Relaxed structures: CaCo4Sn6

Films of CaCo4Sn6 with (001) faces were cut to different thicknesses. Each has the bulk's composition, and bare surfaces. Indices refer to the conventional cell of the ordered crystal (I-42m). The in-plane lattice was held at the bulk's, and all atoms relaxed.

CaCo4Sn6 (I-42m), relaxed in PBEsol:
{"group": "I-42m", "cell": {"a": 6.626, "c": 9.272}, "sites": [["Ca", "2a", 0, 0, 0], ["Co", "8i", 0.1677, 0.1677, 0.4239], ["Sn", "4c", 0, 0.5, 0], ["Sn", "8i", 0.1769, 0.1769, 0.7074]]}

CaCo4Sn6 (I-42m), relaxed in r2SCAN+rVV10:
{"group": "I-42m", "cell": {"a": 6.648, "c": 9.264}, "sites": [["Ca", "2a", 0, 0, 0], ["Co", "8i", 0.1693, 0.1693, 0.4232], ["Sn", "4c", 0, 0.5, 0], ["Sn", "8i", 0.1758, 0.1758, 0.7061]]}

The (001) surface of CaCo4Sn6 (I-42m), 4.6 Å film, relaxed in r2SCAN:
11
Lattice="6.6768 0 0 0 6.6768 0 0 0 16.8469" pbc="T T F"
Sn 5.576 1.101 6.377
Sn 1.101 5.576 6.377
Co 1.081 1.081 7.869
Co 5.596 5.596 7.869
Sn 3.338 0 8.423
Sn 0 3.338 8.423
Ca 3.338 3.338 8.423
Co 5.596 1.081 8.978
Co 1.081 5.596 8.978
Sn 1.101 1.101 10.47
Sn 5.576 5.576 10.47

The (001) surface of CaCo4Sn6 (I-42m), 4.6 Å film, relaxed in PBEsol:
11
Lattice="6.6259 0 0 0 6.6259 0 0 0 16.8469" pbc="T T F"
Sn 5.523 1.103 6.378
Sn 1.103 5.523 6.378
Co 1.07 1.07 7.866
Co 5.556 5.556 7.866
Sn 3.313 0 8.423
Sn 0 3.313 8.423
Ca 3.313 3.313 8.423
Co 5.556 1.07 8.981
Co 1.07 5.556 8.981
Sn 1.103 1.103 10.469
Sn 5.523 5.523 10.469

The (001) surface of CaCo4Sn6 (I-42m), 4.6 Å film, relaxed in r2SCAN+rVV10:
11
Lattice="6.6477 0 0 0 6.6477 0 0 0 16.8469" pbc="T T F"
Sn 5.543 1.105 6.381
Sn 1.105 5.543 6.381
Co 1.074 1.074 7.863
Co 5.574 5.574 7.863
Sn 3.324 0 8.423
Sn 0 3.324 8.423
Ca 3.324 3.324 8.423
Co 5.574 1.074 8.984
Co 1.074 5.574 8.984
Sn 1.105 1.105 10.466
Sn 5.543 5.543 10.466

The (001) surface of CaCo4Sn6 (I-42m), 9.3 Å film, relaxed in r2SCAN:
22
Lattice="6.6768 0 0 0 6.6768 0 0 0 21.4833" pbc="T T F"
Sn 5.607 1.07 6.324
Sn 1.07 5.607 6.324
Co 1.028 1.028 7.864
Co 5.649 5.649 7.864
Ca 3.338 3.338 7.997
Sn 3.338 0 8.186
Sn 0 3.338 8.186
Co 5.591 1.086 9.141
Co 1.086 5.591 9.141
Sn 1.197 1.197 10.392
Sn 5.48 5.48 10.392
Sn 4.535 2.142 11.091
Sn 2.142 4.535 11.091
Co 2.253 2.253 12.343
Co 4.424 4.424 12.343
Sn 3.338 0 13.298
Sn 0 3.338 13.298
Ca 0 0 13.486
Co 4.366 2.31 13.62
Co 2.31 4.366 13.62
Sn 2.269 2.269 15.159
Sn 4.408 4.408 15.159

The (001) surface of CaCo4Sn6 (I-42m), 9.3 Å film, relaxed in PBEsol:
22
Lattice="6.6259 0 0 0 6.6259 0 0 0 21.4833" pbc="T T F"
Sn 5.554 1.072 6.325
Sn 1.072 5.554 6.325
Co 1.018 1.018 7.864
Co 5.608 5.608 7.864
Ca 3.313 3.313 8.044
Sn 3.313 0 8.2
Sn 0 3.313 8.2
Co 5.546 1.08 9.132
Co 1.08 5.546 9.132
Sn 1.196 1.196 10.391
Sn 5.43 5.43 10.391
Sn 4.509 2.117 11.092
Sn 2.117 4.509 11.092
Co 2.233 2.233 12.352
Co 4.393 4.393 12.352
Sn 3.313 0 13.284
Sn 0 3.313 13.284
Ca 0 0 13.439
Co 4.33 2.295 13.619
Co 2.295 4.33 13.619
Sn 2.241 2.241 15.159
Sn 4.385 4.385 15.159

The (001) surface of CaCo4Sn6 (I-42m), 9.3 Å film, relaxed in r2SCAN+rVV10:
22
Lattice="6.6477 0 0 0 6.6477 0 0 0 21.4833" pbc="T T F"
Sn 5.578 1.07 6.331
Sn 1.07 5.578 6.331
Co 1.024 1.024 7.867
Co 5.624 5.624 7.867
Ca 3.324 3.324 7.995
Sn 3.324 0 8.202
Sn 0 3.324 8.202
Co 5.566 1.082 9.143
Co 1.082 5.566 9.143
Sn 1.191 1.191 10.396
Sn 5.457 5.457 10.396
Sn 4.515 2.133 11.088
Sn 2.133 4.515 11.088
Co 2.242 2.242 12.341
Co 4.405 4.405 12.341
Sn 3.324 0 13.282
Sn 0 3.324 13.282
Ca 0 0 13.489
Co 4.348 2.3 13.617
Co 2.3 4.348 13.617
Sn 2.254 2.254 15.152
Sn 4.394 4.394 15.152

The (001) surface of CaCo4Sn6 (I-42m), 13.9 Å film, relaxed in r2SCAN:
33
Lattice="6.6768 0 0 0 6.6768 0 0 0 26.1197" pbc="T T F"
Sn 5.602 1.075 6.306
Sn 1.075 5.602 6.306
Co 1.022 1.022 7.844
Ca 3.338 3.338 7.786
Co 5.655 5.655 7.844
Sn 3.338 0 8.156
Sn 0 3.338 8.156
Co 5.594 1.083 9.17
Co 1.083 5.594 9.17
Sn 1.234 1.234 10.331
Sn 5.443 5.443 10.331
Sn 4.487 2.19 11.054
Sn 2.19 4.487 11.054
Co 2.246 2.246 12.371
Co 4.431 4.431 12.371
Ca 0 0 13.06
Sn 3.338 0 13.06
Sn 0 3.338 13.06
Co 4.431 2.246 13.748
Co 2.246 4.431 13.748
Sn 2.19 2.19 15.065
Sn 4.487 4.487 15.065
Sn 5.443 1.234 15.789
Sn 1.234 5.443 15.789
Co 1.083 1.083 16.95
Co 5.594 5.594 16.95
Sn 3.338 0 17.964
Sn 0 3.338 17.964
Co 5.655 1.022 18.275
Ca 3.338 3.338 18.334
Co 1.022 5.655 18.275
Sn 1.075 1.075 19.813
Sn 5.602 5.602 19.813

The (001) surface of CaCo4Sn6 (I-42m), 13.9 Å film, relaxed in PBEsol:
33
Lattice="6.6259 0 0 0 6.6259 0 0 0 26.1197" pbc="T T F"
Sn 5.549 1.077 6.318
Sn 1.077 5.549 6.318
Co 1.015 1.015 7.85
Ca 3.313 3.313 7.864
Co 5.611 5.611 7.85
Sn 3.313 0 8.179
Sn 0 3.313 8.179
Co 5.554 1.072 9.166
Co 1.072 5.554 9.166
Sn 1.231 1.231 10.342
Sn 5.395 5.395 10.342
Sn 4.462 2.164 11.054
Sn 2.164 4.462 11.054
Co 2.236 2.236 12.378
Co 4.39 4.39 12.378
Ca 0 0 13.06
Sn 3.313 0 13.06
Sn 0 3.313 13.06
Co 4.39 2.236 13.742
Co 2.236 4.39 13.742
Sn 2.164 2.164 15.066
Sn 4.462 4.462 15.066
Sn 5.395 1.231 15.777
Sn 1.231 5.395 15.777
Co 1.072 1.072 16.953
Co 5.554 5.554 16.953
Sn 3.313 0 17.941
Sn 0 3.313 17.941
Co 5.611 1.015 18.27
Ca 3.313 3.313 18.256
Co 1.015 5.611 18.27
Sn 1.077 1.077 19.802
Sn 5.549 5.549 19.802

The (001) surface of CaCo4Sn6 (I-42m), 13.9 Å film, relaxed in r2SCAN+rVV10:
33
Lattice="6.6477 0 0 0 6.6477 0 0 0 26.1197" pbc="T T F"
Sn 5.573 1.074 6.322
Sn 1.074 5.573 6.322
Ca 3.324 3.324 7.798
Co 1.018 1.018 7.856
Co 5.629 5.629 7.856
Sn 3.324 0 8.178
Sn 0 3.324 8.178
Co 5.57 1.077 9.18
Co 1.077 5.57 9.18
Sn 1.229 1.229 10.342
Sn 5.418 5.418 10.342
Sn 4.468 2.179 11.058
Sn 2.179 4.468 11.058
Co 2.237 2.237 12.375
Co 4.411 4.411 12.375
Ca 0 0 13.06
Sn 3.324 0 13.06
Sn 0 3.324 13.06
Co 4.411 2.237 13.745
Co 2.237 4.411 13.745
Sn 2.179 2.179 15.062
Sn 4.468 4.468 15.062
Sn 5.418 1.229 15.778
Sn 1.229 5.418 15.778
Co 1.077 1.077 16.94
Co 5.57 5.57 16.94
Sn 3.324 0 17.941
Sn 0 3.324 17.941
Co 5.629 1.018 18.264
Ca 3.324 3.324 18.322
Co 1.018 5.629 18.264
Sn 1.074 1.074 19.798
Sn 5.573 5.573 19.798
